Computed properties of Sc4TeSe3 (Pm-3m)

Sc4TeSe3 was derived from ScSe (Fm-3m) by replacing 25% of the Se by Te in an ordered pattern.

How was it computed?
r2SCAN: meta-GGA DFT (VASP), gave the structure
PBEsol: plane-wave DFT (Quantum ESPRESSO), relaxed for itself
PET-OMat-S: machine-learned potential, relaxed for itself

Computing times, on virtual CPUs of a shared Intel Xeon server
Method | k-points | One run
r2SCAN (VASP) | 7×7×7 | not given
PBEsol (Quantum ESPRESSO) | 7×7×7 | 3.6 min on 1 CPU
rMS-RPBEl (VASP) | 7×7×7 | not given
PET-OMat-S | n/a | under 1 s on 1 CPU
One run is the wall time to compute the 8-atom cell from scratch, at fixed geometry with those k-points, plus any analysis of its bands, orbitals and charges, which differs between methods.

A machine-learned potential finds that this structure, once disturbed, distorts and gains at least 26 meV per atom. The density of states is a broadened average over interpolated bands, and can be 20% or more from the value at the Fermi level itself.

What does the calculation predict?
Formation energy (eV/atom): r2SCAN gives −1.623, PBEsol gives −1.498, PET-OMat-S gives −1.416
Volume per atom (Å³): r2SCAN gives 21.84, PBEsol gives 20.92, PET-OMat-S gives 21.96
Bulk modulus (GPa): PET-OMat-S gives 74
Density of states within 0.4 eV of E_F (states/eV per atom): r2SCAN gives 0.68, PBEsol gives 0.65

It has no band gap in r2SCAN, and the states at the Fermi level are mainly Sc d.

What is known of its stability?
At 0 K, PET-OMat-S finds it unstable, with imaginary vibration at the zone centre (down to 50i cm⁻¹).

Where are the atoms?
The crystal is cubic (Pm-3m). Its primitive cell in POSCAR format:
Sc4TeSe3
1.0
0 0 5.5907
0 -5.5907 0
5.5907 0 0
Sc Te Se
4 1 3
Direct
0 0 0
0 0.5 0.5
0.5 0 0.5
0.5 0.5 0
0.5 0.5 0.5
0.5 0 0
0 0.5 0
0 0 0.5